Al3B3N3Sb2P (P-62m)

This crystal was derived from AlBNP (P-6m2; itself made from BN by substitution) by replacing 66.7% of the P by Sb in an ordered pattern.

How was it computed?
PBE+D3(BJ): plane-wave DFT (GPAW), gave the structure

Computing times, on virtual CPUs of a shared server
Method | k-points | One run
PBE+D3(BJ) (GPAW) | 7×7×5 | 4.9 min on 2 CPUs
One run is the wall time to compute the 12-atom cell from scratch, at fixed geometry with those k-points, plus any analysis of its bands, orbitals and charges, which differs between methods.

A machine-learned potential finds that this structure, once disturbed, distorts and gains at least 320 meV per atom. The density of states is a broadened average over interpolated bands, and can be 20% or more from the value at the Fermi level itself. The orbitals' densities at the program's own Fermi level add up to more than the PBE+D3(BJ) density of states. Two such values in three are over 10% too low, and some by half. The formation energy's elemental references include orthorhombic P.

What does the calculation predict?
Formation energy (eV/atom): PBE+D3(BJ) gives 0.029
Volume per atom (Å³): PBE+D3(BJ) gives 15.22
Density of states within 0.4 eV of E_F (states/eV per atom): PBE+D3(BJ) gives 0.07

It has no band gap in PBE+D3(BJ).

What is known of its stability?
In PBE+D3(BJ) it is unstable against its elements.

Where are the atoms?
The crystal is hexagonal (P-62m). Its primitive cell in extended XYZ format, in Å:
12
Lattice="5.0278 2.9028 0 5.0278 -2.9028 0 0 0 -6.2587" pbc="T T T"
B 5.028 2.725 0
B 3.506 0.089 0
B 6.55 0.089 0
N 5.028 -0.975 -3.129
N 8.373 -0.964 -3.129
N 1.683 -0.964 -3.129
Al 5.028 2.893 -3.129
Al 3.36 0.005 -3.129
Al 6.695 0.005 -3.129
Sb 1.676 0.968 0
Sb 3.352 -1.935 0
P 5.028 0.968 0